Relaxed structures from a DFT study of interstitial As in BN (F-43m)

They can include metastable forms and reference structures, such as a clean host or a free molecule. Learned potentials proposed many of the starting structures, and made any amorphous part.

A periodic cell (AsB64N64, charge -3), relaxed in DD-RSH-CAM:
129
Lattice="-7.2194 0 7.2194 0 7.2194 7.2194 -7.2194 7.2194 0" pbc="T T T"
B -3.608 3.606 0.021
B -5.412 5.415 0.023
B -3.606 1.796 1.823
B -0.035 1.829 1.82
B -5.4 3.623 1.841
B -1.791 3.576 1.815
B -3.605 5.409 1.835
B -5.417 7.23 1.84
B -7.189 5.428 1.855
B -8.997 7.22 1.864
N -2.714 2.7 2.725
N -4.508 4.518 2.739
N -6.307 6.326 2.744
N -8.124 8.121 2.736
B -7.218 3.615 3.647
B -3.586 3.624 3.646
B -0.009 3.613 3.619
B -1.81 5.396 3.638
B -10.826 7.223 3.644
B -3.615 7.216 3.634
B -7.213 7.258 3.647
B -9.025 9.031 3.62
B -5.449 9.031 3.639
B -5.41 1.835 3.659
B -8.998 5.415 3.671
B -5.397 5.438 3.652
N -4.514 2.709 4.54
N -6.322 4.512 4.542
N -2.679 4.485 4.517
N -8.128 6.318 4.544
N -4.508 6.327 4.489
N -9.931 8.124 4.537
N -6.388 8.174 4.484
N -8.137 9.936 4.523
B -7.207 1.806 5.446
B -5.419 3.581 5.434
B -1.807 3.622 5.414
B -10.831 5.41 5.438
B -7.255 5.419 5.436
B -12.635 7.224 5.435
B -9.026 7.222 5.44
B -10.831 9.03 5.438
B -7.225 9.04 5.409
B -3.683 9.086 5.427
B -5.431 10.842 5.415
B -9.043 3.602 5.45
B -3.685 5.573 5.654
B -5.249 7.2 5.674
N -4.764 8.538 6.168
N -6.331 2.688 6.34
N -4.569 4.411 6.338
N -8.154 4.492 6.341
N -2.289 6.215 6.295
N -9.935 6.317 6.339
N -6.426 6.274 6.34
N -11.732 8.121 6.339
N -8.14 8.129 6.337
N -9.929 9.923 6.338
N -6.397 10.015 6.337
N -8.068 11.699 6.333
N -4.183 6.667 6.568
B -3.007 7.397 6.875
B -2.114 8.72 6.922
B -5.666 5.176 7.166
B -9.039 5.398 7.245
B -14.419 7.235 7.243
B -10.834 7.218 7.246
B -7.254 7.219 7.243
B -12.648 9.022 7.246
B -9.029 9.028 7.24
B -5.466 9.144 7.194
B -10.837 10.808 7.243
B -7.227 10.845 7.229
B -8.874 12.591 7.242
B -7.307 3.53 7.284
N -9.932 4.509 8.142
N -11.732 6.319 8.144
As -4.582 6.269 8.149
N -13.532 8.126 8.147
N -9.934 8.123 8.144
N -6.394 8.2 8.146
N -8.13 9.934 8.147
N -9.85 11.679 8.147
N -8.115 2.718 8.204
N -6.431 4.409 8.158
N -8.145 6.315 8.15
N -11.736 9.918 8.151
N -4.518 9.955 8.155
N -6.308 11.741 8.155
N -8.063 13.529 8.18
N -2.697 8.058 8.253
B -7.257 5.394 9.049
B -7.254 9.056 9.045
B -12.663 10.806 9.049
B -9.036 7.213 9.055
B -10.841 9.02 9.058
B -8.999 10.804 9.051
B -5.557 7.427 9.155
B -10.634 12.514 9.156
N -9.928 6.312 9.941
N -11.739 8.127 9.943
N -8.131 8.129 9.945
N -13.539 9.931 9.949
N -9.926 9.926 9.945
N -8.134 4.519 9.953
N -6.341 6.338 9.955
N -4.534 8.182 10.001
N -6.322 9.942 9.959
N -11.717 11.721 9.952
N -8.107 11.729 9.964
N -9.865 13.513 10.013
B -7.223 7.216 10.844
B -10.845 10.829 10.846
B -12.63 12.645 10.841
B -9.044 9.012 10.856
N -8.07 6.307 11.69
N -9.929 8.114 11.716
N -6.309 8.128 11.747
N -11.748 9.986 11.68
N -13.53 11.749 11.73
N -11.731 13.54 11.749
N -8.126 9.924 11.756
N -9.928 11.732 11.755
B -8.907 7.201 12.616
B -14.422 12.631 12.635
N -8.041 8.112 13.51
N -9.966 9.963 13.516
N -11.738 11.739 13.552
N -13.524 13.535 13.552

A periodic cell (AsB64N64, charge -2, net moment 1 μB), relaxed in DD-RSH-CAM:
129
Lattice="-7.2194 0 7.2194 0 7.2194 7.2194 -7.2194 7.2194 0" pbc="T T T"
B -3.611 5.332 1.794
B -0.119 1.947 2
B -5.037 6.877 2.163
N -2.715 2.707 2.704
N -4.515 4.46 2.712
N -6.359 6.315 2.707
N -8.178 8.142 2.76
B -1.841 1.804 3.635
B -3.624 3.606 3.6
B -0.007 3.639 3.636
B -5.383 5.447 3.576
B -7.232 7.229 3.622
B -3.603 7.231 3.699
B -5.409 9.048 3.731
N -4.519 2.728 4.479
N -2.719 4.516 4.507
N -6.324 4.554 4.469
N -8.13 6.326 4.502
N -9.941 8.125 4.502
N -8.143 9.932 4.522
N -4.513 6.311 4.563
N -6.354 8.129 4.556
B -5.428 3.69 5.336
B -3.61 1.81 5.372
B -1.826 3.608 5.416
B -10.822 5.415 5.417
B -7.23 5.43 5.396
B -3.623 5.425 5.42
B -0.008 5.387 5.383
B -9.056 7.201 5.428
B -5.426 7.218 5.432
B -7.252 9.016 5.436
B -5.412 10.824 5.417
N -6.345 2.847 6.176
N -11.745 8.186 6.184
N -8.131 4.529 6.3
N -4.52 4.544 6.295
N -9.922 6.287 6.275
N -6.335 6.324 6.319
N -2.714 6.319 6.317
N -8.149 8.119 6.323
N -4.518 8.127 6.323
N -9.944 9.933 6.309
N -6.339 9.919 6.321
N -8.143 11.718 6.309
B -5.348 2.076 6.947
B -0.119 7.022 7.076
B -7.233 3.656 7.189
B -3.61 3.653 7.215
B -9.052 5.429 7.198
B -5.428 5.429 7.209
B -1.841 5.388 7.22
B -7.247 7.221 7.221
B -3.618 7.221 7.215
B -9.057 9.009 7.236
B -5.428 9.025 7.219
B -1.809 9.025 7.22
B -7.253 10.807 7.226
B -5.41 12.511 7.194
B -11.066 7.282 7.365
N -11.685 5.936 8.033
As -13.577 8.216 8.024
N -8.145 2.74 8.128
N -9.889 4.47 8.115
N -6.339 4.536 8.113
N -8.137 6.32 8.116
N -4.523 6.325 8.117
N -9.901 8.119 8.125
N -6.333 8.123 8.119
N -2.712 8.123 8.119
N -8.149 9.92 8.123
N -4.518 9.919 8.115
N -11.743 10.057 8.056
N -9.941 11.74 8.117
N -6.355 11.685 8.112
N -8.178 13.481 8.1
N -11.986 7.848 8.391
B -9.032 3.622 9.013
B -5.424 3.645 9.014
B -7.243 5.427 9.016
B -3.621 5.417 9.023
B -9.048 7.226 9.021
B -5.431 7.224 9.02
B -1.822 7.219 9.024
B -11.066 8.877 8.957
B -7.248 9.025 9.024
B -3.618 9.029 9.023
B -9.055 10.817 9.045
B -5.427 10.813 9.025
B -7.231 12.623 9.014
N -8.131 4.519 9.927
N -9.92 6.317 9.929
N -6.332 6.323 9.919
N -8.136 8.127 9.924
N -4.523 8.125 9.917
N -6.335 9.923 9.918
N -11.742 11.747 9.923
N -8.13 11.741 9.916
N -9.937 13.541 9.92
N -13.546 9.988 9.996
N -9.921 9.969 9.955
N -11.682 8.203 10.302
B -9.037 5.426 10.818
B -5.423 5.418 10.825
B -7.243 7.228 10.817
B -3.621 7.221 10.827
B -9.05 9.048 10.817
B -5.428 9.035 10.815
B -10.821 10.827 10.828
B -7.23 10.849 10.814
B -9.027 12.636 10.828
N -8.131 6.315 11.722
N -6.339 8.13 11.706
N -8.13 9.943 11.715
N -13.548 11.732 11.727
N -9.931 11.739 11.723
N -11.742 13.538 11.714
N -9.889 8.128 11.775
N -11.735 9.966 11.782
B -9.031 7.231 12.624
B -5.425 7.229 12.598
B -10.821 9.034 12.645
B -7.233 9.056 12.588
B -9.028 10.842 12.623
N -8.144 8.116 13.502
N -9.916 9.924 13.539
N -11.736 11.677 13.492
N -13.547 13.463 13.47
B -10.821 10.82 14.43

A periodic cell (AsB64N64, net moment 1 μB), relaxed in HSE06:
129
Lattice="-7.2194 0 7.2194 0 7.2194 7.2194 -7.2194 7.2194 0" pbc="T T T"
B -3.716 2.018 1.798
B -5.466 3.688 1.825
B -5.433 7.224 1.798
N -2.734 2.779 2.722
N -4.536 4.543 2.707
N -6.332 6.316 2.693
N -8.161 8.106 2.658
B -1.841 1.806 3.575
B -3.629 3.638 3.613
B -0.019 3.611 3.6
B -5.428 5.411 3.592
B -1.82 5.426 3.61
B -7.255 7.225 3.576
B -5.433 9.023 3.597
N -4.528 2.709 4.493
N -6.333 4.512 4.5
N -2.721 4.507 4.496
N -8.139 6.318 4.495
N -4.532 6.281 4.468
N -9.944 8.124 4.484
N -6.377 8.115 4.458
N -8.145 9.92 4.483
B -5.552 7.106 5.291
B -3.628 1.804 5.395
B -5.434 3.601 5.398
B -1.821 3.596 5.394
B -9.007 3.684 5.381
B -7.246 5.411 5.406
B -3.625 5.37 5.387
B -0.015 5.415 5.405
B -9.04 7.223 5.394
B -1.821 7.221 5.424
B -7.248 9.024 5.397
N -6.331 2.711 6.304
N -8.124 4.543 6.299
N -4.536 4.486 6.299
N -2.678 6.183 6.282
N -9.943 6.331 6.299
N -6.374 6.277 6.302
N -11.748 8.126 6.3
N -8.14 8.124 6.301
N -9.943 9.918 6.298
N -6.374 9.968 6.308
N -8.127 11.704 6.294
As -4.466 8.119 6.39
B -5.433 1.805 7.207
B -8.967 2.026 7.171
B -7.209 3.645 7.211
B -3.628 3.591 7.208
B -10.859 3.688 7.197
B -9.035 5.436 7.206
B -5.465 5.357 7.216
B -10.846 7.228 7.207
B -7.246 7.223 7.211
B -0.016 7.217 7.223
B -9.041 9.023 7.209
B -7.249 10.84 7.207
B -8.997 12.558 7.2
B -3.582 6.804 7.336
B -5.573 9.189 7.369
N -2.778 8.734 8.025
N -8.074 2.8 8.111
N -9.941 4.547 8.111
N -6.341 4.503 8.119
N -11.75 6.331 8.109
N -8.139 6.327 8.115
N -13.555 8.126 8.11
N -9.943 8.124 8.111
N -11.751 9.919 8.112
N -8.142 9.924 8.114
N -9.937 11.696 8.118
N -6.338 11.748 8.113
N -8.057 13.44 8.115
N -4.597 6.146 8.176
N -2.681 7.482 8.197
N -6.383 8.134 8.161
N -4.616 10.093 8.164
B -7.24 1.813 9
B -5.44 3.594 9.021
B -9.028 3.657 9.025
B -10.848 5.436 9.021
B -7.234 5.424 9.021
B -9.039 7.226 9.019
B -5.436 7.208 9.019
B -10.844 9.023 9.018
B -7.256 9.023 9.043
B -9.034 10.814 9.023
B -7.202 12.6 9.017
B -10.863 12.548 9.062
B -8.921 14.23 9.081
N -8.133 4.537 9.927
N -9.94 6.328 9.919
N -6.335 6.321 9.927
N -11.747 8.124 9.919
N -8.136 8.125 9.922
N -4.508 8.141 9.871
N -13.56 9.92 9.918
N -9.938 9.923 9.917
N -6.339 9.939 9.925
N -11.758 11.697 9.938
N -8.126 11.714 9.924
N -9.929 13.447 9.97
B -5.434 5.413 10.824
B -10.842 7.225 10.819
B -7.236 7.223 10.828
B -3.609 7.219 10.799
B -9.013 9.024 10.806
B -5.429 9.03 10.81
B -10.847 10.835 10.815
B -7.229 10.825 10.827
B -9.033 12.604 10.843
N -8.136 6.325 11.733
N -9.89 8.136 11.684
N -6.332 8.128 11.718
N -8.125 9.938 11.72
N -11.74 9.962 11.694
N -13.556 11.736 11.72
N -9.938 11.747 11.715
N -11.749 13.55 11.706
B -10.677 9.18 12.508
B -5.431 7.227 12.618
B -7.236 9.031 12.629
B -12.652 10.845 12.624
B -10.844 12.655 12.612
N -9.878 10.083 13.463
N -11.758 11.769 13.512
N -13.557 13.549 13.519
N -8.16 8.146 13.559
B -12.658 12.654 14.428

A periodic cell (AsB64N64, charge +1), relaxed in DD-RSH-CAM:
129
Lattice="-7.2194 0 7.2194 0 7.2194 7.2194 -7.2194 7.2194 0" pbc="T T T"
B -3.594 1.82 1.814
B -5.395 3.62 1.814
B -7.197 5.412 1.835
B -9.022 7.237 1.835
N -2.684 2.718 2.699
N -4.498 4.531 2.699
N -6.311 6.327 2.705
N -8.108 8.124 2.705
B -5.397 1.818 3.609
B -7.183 3.62 3.648
B -3.59 3.625 3.584
B -5.414 5.433 3.591
B -7.208 7.227 3.62
B -10.814 7.251 3.647
B -9.001 9.021 3.591
B -5.406 9.028 3.641
B -8.998 5.436 3.667
N -2.669 4.547 4.449
N -4.523 6.372 4.449
N -4.496 2.72 4.485
N -6.312 4.527 4.501
N -8.099 6.336 4.538
N -9.907 8.124 4.502
N -6.306 8.129 4.521
N -8.065 9.912 4.45
B -3.658 5.502 5.282
B -8.935 10.779 5.285
B -7.181 1.823 5.443
B -3.581 1.798 5.368
B -8.996 3.622 5.447
B -5.418 3.636 5.365
B -10.812 5.438 5.447
B -7.199 5.428 5.43
B -9.007 7.236 5.43
B -5.41 7.241 5.416
B -12.611 7.252 5.443
B -7.195 9.025 5.416
N -4.559 4.617 6.114
N -9.822 9.879 6.12
N -2.792 6.489 6.199
N -7.95 11.643 6.2
N -6.271 2.736 6.338
N -8.094 4.529 6.336
N -9.905 6.341 6.336
N -6.296 6.337 6.326
N -8.1 8.139 6.326
N -4.517 8.149 6.329
N -11.699 8.163 6.339
N -6.287 9.918 6.329
B -3.362 3.864 6.574
As -2.038 5.181 7.131
B -9.002 1.822 7.235
B -10.809 3.625 7.237
B -7.187 3.624 7.235
B -12.612 5.431 7.235
B -9.001 5.434 7.235
B -5.386 5.425 7.201
B -14.422 7.232 7.232
B -10.81 7.246 7.236
B -7.198 7.236 7.23
B -3.626 7.283 7.228
B -9.01 9.048 7.205
B -5.399 9.036 7.234
B -7.152 10.807 7.23
B -12.611 9.042 7.254
B -10.855 10.801 7.981
N -8.097 2.721 8.13
N -9.904 4.53 8.128
N -6.276 4.52 8.134
N -11.714 6.338 8.13
N -8.096 6.339 8.128
N -4.471 6.308 8.137
N -13.524 8.13 8.132
N -6.299 8.136 8.134
N -2.693 8.135 8.129
N -9.915 8.157 8.135
N -4.495 9.94 8.13
N -8.126 9.963 8.139
N -6.3 11.741 8.129
N -8.106 13.548 8.164
N -11.794 9.857 8.351
N -9.964 11.683 8.675
B -9 3.627 9.026
B -10.808 5.434 9.026
B -7.19 5.439 9.031
B -12.623 7.224 9.036
B -8.996 7.243 9.031
B -5.399 7.234 9.042
B -14.429 9.031 9.036
B -7.201 9.036 9.042
B -10.808 8.973 9.138
B -12.681 10.846 9.139
B -8.954 10.79 9.243
B -10.863 12.697 9.242
N -8.089 4.533 9.918
N -9.902 6.346 9.918
N -6.295 6.338 9.943
N -8.096 8.139 9.944
N -4.495 8.134 9.933
N -6.3 9.94 9.933
N -11.721 8.108 9.966
N -13.546 9.933 9.965
N -9.895 9.881 10.04
N -8.063 11.738 10.005
N -11.772 11.759 10.039
N -9.915 13.59 10.004
B -8.991 5.443 10.803
B -10.814 7.239 10.825
B -7.191 7.243 10.842
B -14.415 10.84 10.826
B -8.99 9.016 10.888
B -10.82 10.833 10.907
B -12.637 12.663 10.887
N -8.096 6.339 11.736
N -9.906 8.145 11.739
N -6.291 8.143 11.748
N -13.51 11.748 11.74
N -11.722 9.932 11.766
N -8.086 9.936 11.769
N -9.906 11.748 11.769
N -11.718 13.568 11.769
B -8.997 7.286 12.611
B -14.368 12.658 12.611
B -10.813 9.041 12.658
B -12.613 10.841 12.658
N -8.099 8.139 13.552
N -9.907 9.94 13.554
N -11.714 11.747 13.554
N -13.516 13.555 13.552

A periodic cell (AsB64N64, charge +2, net moment 1 μB), relaxed in r2SCAN:
129
Lattice="-7.2194 0 7.2194 0 7.2194 7.2194 -7.2194 7.2194 0" pbc="T T T"
B -3.627 1.819 1.814
B -0.004 1.791 1.792
B -5.423 3.624 1.814
B -1.812 3.6 1.793
B -7.219 5.413 1.81
B -3.613 5.41 1.796
B -5.415 7.212 1.8
N -2.711 2.689 2.691
N -4.514 4.486 2.685
N -6.31 6.313 2.713
N -8.122 8.109 2.7
B -1.812 1.791 3.601
B -3.611 3.571 3.585
B -5.425 5.346 3.562
B -9.014 5.413 3.605
B -7.223 7.206 3.6
N -4.455 6.141 4.426
N -4.511 2.685 4.5
N -2.675 4.441 4.471
N -6.325 4.472 4.497
N -8.107 6.313 4.512
N -9.924 8.111 4.504
N -6.367 8.25 4.452
N -8.137 9.933 4.497
B -9.009 3.624 5.402
B -5.423 3.561 5.401
B -7.264 5.342 5.401
B -3.526 5.272 5.351
B -10.824 5.423 5.406
B -9.022 7.211 5.409
B -5.423 7.888 5.391
B -10.828 9.005 5.411
B -7.279 9.095 5.425
B -9.017 10.801 5.408
B -5.137 6.417 5.701
N -2.556 6.186 6.197
N -6.322 2.685 6.311
N -4.498 4.446 6.323
N -8.138 4.484 6.309
N -9.922 6.315 6.31
N -11.73 8.111 6.311
N -8.109 8.115 6.305
N -4.554 8.606 6.258
N -9.917 9.905 6.313
N -6.368 10.003 6.318
N -8.115 11.718 6.308
N -6.402 6.13 6.373
As -3.818 7.131 7.008
B -9.011 1.819 7.197
B -10.823 3.646 7.22
B -7.239 3.57 7.214
B -12.637 5.423 7.219
B -9.028 5.41 7.212
B -10.828 7.214 7.215
B -7.23 7.201 7.221
B -12.632 9.005 7.215
B -9.022 9.012 7.224
B -10.812 10.783 7.232
B -7.24 10.859 7.228
B -8.97 12.587 7.228
B -5.475 5.27 7.3
B -5.472 9.207 7.271
N -8.132 2.688 8.112
N -6.351 4.439 8.149
N -9.924 4.518 8.118
N -11.731 6.316 8.119
N -8.122 6.31 8.118
N -13.538 8.111 8.117
N -9.923 8.112 8.118
N -6.298 8.12 8.092
N -2.695 8.152 8.129
N -11.728 9.905 8.124
N -8.123 9.924 8.117
N -4.519 9.979 8.148
N -9.924 11.721 8.117
N -6.324 11.744 8.124
N -8.121 13.531 8.116
N -4.623 6.186 8.27
B -7.238 5.399 9.029
B -9.025 7.213 9.018
B -10.819 9.013 9.021
B -7.228 9.025 9.021
B -12.635 10.801 9.027
B -9.016 10.819 9.026
B -9.018 14.423 9.026
B -5.459 7.216 9.078
B -10.815 12.587 9.075
N -8.129 4.501 9.913
N -9.925 6.311 9.92
N -6.342 6.311 9.932
N -11.736 8.117 9.931
N -8.124 8.117 9.915
N -4.519 8.113 9.92
N -13.545 9.933 9.903
N -9.923 9.925 9.917
N -6.321 9.915 9.915
N -11.733 11.719 9.926
N -8.12 11.727 9.921
N -9.925 13.531 9.921
B -7.226 3.615 10.817
B -9.015 5.399 10.805
B -5.418 5.417 10.828
B -10.821 7.205 10.813
B -7.222 7.216 10.82
B -9.02 9.026 10.814
B -5.423 9.014 10.826
B -12.619 9.098 10.761
B -7.227 10.806 10.816
B -10.815 10.861 10.802
B -10.829 14.432 10.829
N -8.11 6.311 11.7
N -9.946 8.124 11.74
N -6.32 8.113 11.721
N -8.125 9.916 11.719
N -11.723 10.005 11.671
N -13.546 11.743 11.715
N -9.916 11.745 11.717
N -11.733 13.535 11.722
B -7.215 5.417 12.625
B -8.965 7.216 12.583
B -5.415 7.216 12.628
B -7.218 9.014 12.621
B -10.768 9.214 12.569
B -12.644 10.882 12.617
N -8.123 8.113 13.522
N -9.891 9.981 13.523
N -11.732 11.745 13.528
N -13.539 13.534 13.528
B -14.434 14.432 14.433

A periodic cell (AsB64N64, net moment 1 μB), relaxed in r2SCAN with forces of up to 0.26 eV/Å left:
129
Lattice="-7.2194 0 7.2194 0 7.2194 7.2194 -7.2194 7.2194 0" pbc="T T T"
B -3.719 2.017 1.793
B -5.466 3.689 1.824
B -5.434 7.224 1.799
N -2.734 2.775 2.719
N -4.536 4.543 2.708
N -6.332 6.316 2.696
N -8.159 8.106 2.659
B -1.841 1.805 3.573
B -3.63 3.638 3.612
B -0.019 3.611 3.599
B -5.427 5.412 3.594
B -1.821 5.428 3.608
B -7.254 7.226 3.577
B -5.432 9.023 3.597
N -4.528 2.707 4.493
N -6.332 4.512 4.501
N -2.722 4.506 4.496
N -8.137 6.317 4.496
N -4.532 6.282 4.47
N -9.944 8.123 4.483
N -6.373 8.115 4.462
N -8.145 9.919 4.483
B -5.545 7.11 5.297
B -3.627 1.804 5.394
B -5.434 3.601 5.397
B -1.821 3.596 5.392
B -9.006 3.686 5.381
B -7.244 5.412 5.407
B -3.625 5.371 5.388
B -0.016 5.416 5.404
B -9.039 7.224 5.393
B -1.822 7.223 5.424
B -7.247 9.025 5.397
N -6.331 2.709 6.304
N -8.122 4.544 6.3
N -4.536 4.485 6.3
N -2.677 6.182 6.279
N -9.943 6.331 6.298
N -6.37 6.279 6.303
N -11.748 8.125 6.3
N -8.14 8.124 6.301
N -9.942 9.917 6.299
N -6.375 9.969 6.307
N -8.128 11.704 6.294
As -4.458 8.125 6.394
B -5.433 1.805 7.206
B -8.969 2.027 7.166
B -7.209 3.645 7.21
B -3.627 3.591 7.208
B -10.861 3.691 7.196
B -9.035 5.437 7.206
B -5.465 5.357 7.216
B -10.846 7.228 7.206
B -7.245 7.224 7.211
B -0.018 7.217 7.224
B -9.04 9.024 7.209
B -7.25 10.841 7.206
B -8.996 12.56 7.202
B -3.574 6.804 7.345
B -5.574 9.19 7.366
N -2.787 8.74 8.014
N -8.076 2.798 8.112
N -9.942 4.547 8.111
N -6.341 4.502 8.119
N -11.75 6.331 8.11
N -8.139 6.327 8.114
N -13.555 8.125 8.11
N -9.943 8.124 8.111
N -11.751 9.917 8.113
N -8.141 9.924 8.115
N -9.936 11.694 8.119
N -6.339 11.747 8.113
N -8.055 13.438 8.116
N -4.598 6.143 8.177
N -2.679 7.476 8.205
N -6.382 8.133 8.16
N -4.62 10.095 8.163
B -7.24 1.813 9
B -5.44 3.594 9.021
B -9.028 3.657 9.023
B -10.848 5.437 9.021
B -7.235 5.425 9.02
B -9.039 7.226 9.018
B -5.436 7.208 9.017
B -10.843 9.024 9.018
B -7.256 9.023 9.042
B -9.033 10.813 9.024
B -7.202 12.6 9.016
B -10.862 12.547 9.063
B -8.922 14.234 9.081
N -8.134 4.536 9.926
N -9.941 6.329 9.919
N -6.335 6.321 9.927
N -11.747 8.123 9.919
N -8.136 8.124 9.921
N -4.508 8.14 9.869
N -13.559 9.919 9.918
N -9.938 9.923 9.918
N -6.339 9.939 9.925
N -11.759 11.697 9.938
N -8.124 11.712 9.926
N -9.928 13.443 9.975
B -5.435 5.413 10.823
B -10.842 7.226 10.819
B -7.236 7.223 10.828
B -3.608 7.218 10.797
B -9.012 9.024 10.806
B -5.43 9.031 10.808
B -10.848 10.835 10.815
B -7.228 10.824 10.828
B -9.033 12.603 10.844
N -8.137 6.325 11.734
N -9.891 8.136 11.684
N -6.332 8.128 11.718
N -8.126 9.938 11.72
N -11.74 9.961 11.694
N -13.557 11.735 11.72
N -9.938 11.745 11.716
N -11.75 13.55 11.705
B -10.68 9.179 12.508
B -5.432 7.227 12.617
B -7.237 9.032 12.628
B -12.653 10.846 12.623
B -10.845 12.656 12.61
N -9.879 10.086 13.459
N -11.758 11.769 13.511
N -13.558 13.548 13.519
N -8.162 8.145 13.56
B -12.659 12.655 14.428
